Relaxed structures: W2MoSi6

A uniaxial stress strained W2MoSi6 along [100]. Positive strain is tensile. Indices refer to the conventional cell of the ordered crystal (C222). On the hexagonal axes of the simpler crystal in which Mo and W aren't told apart, [100] is of the type <11-20>. The atoms and the rest of the lattice relaxed, so that the only stress is the imposed one.

W2MoSi6 (C222), -1.5% uniaxial strain along [100], relaxed in PBEsol (GPAW):
{"group": "C222", "cell": {"a": 4.511, "b": 7.954, "c": 6.626}, "sites": [["Mo", "2c", 0, 0.5, 0.5], ["Si", "4h", 0, 0.1631, 0.5], ["Si", "8l", 0.2469, 0.0818, 0.1674], ["W", "4k", 0.25, 0.25, 0.8333]]}

W2MoSi6 (C222), -0.75% uniaxial strain along [100], relaxed in PBEsol (GPAW):
{"group": "C222", "cell": {"a": 4.545, "b": 7.947, "c": 6.612}, "sites": [["Mo", "2c", 0, 0.5, 0.5], ["Si", "4h", 0, 0.1632, 0.5], ["Si", "8l", 0.2469, 0.0818, 0.1674], ["W", "4k", 0.25, 0.25, 0.8333]]}

W2MoSi6 (C222), +0.75% uniaxial strain along [100], relaxed in PBEsol (GPAW):
{"group": "C222", "cell": {"a": 4.614, "b": 7.935, "c": 6.584}, "sites": [["Mo", "2c", 0, 0.5, 0.5], ["Si", "4h", 0, 0.1634, 0.5], ["Si", "8l", 0.2466, 0.0817, 0.1674], ["W", "4k", 0.25, 0.25, 0.8333]]}

W2MoSi6 (C222), +1.5% uniaxial strain along [100], other dimensions held, relaxed in PBEsol (GPAW):
{"group": "C222", "cell": {"a": 4.648, "b": 7.941, "c": 6.597}, "sites": [["Mo", "2c", 0, 0.5, 0.5], ["Si", "4h", 0, 0.1636, 0.5], ["Si", "8l", 0.2466, 0.0817, 0.1674], ["W", "4k", 0.25, 0.25, 0.8333]]}
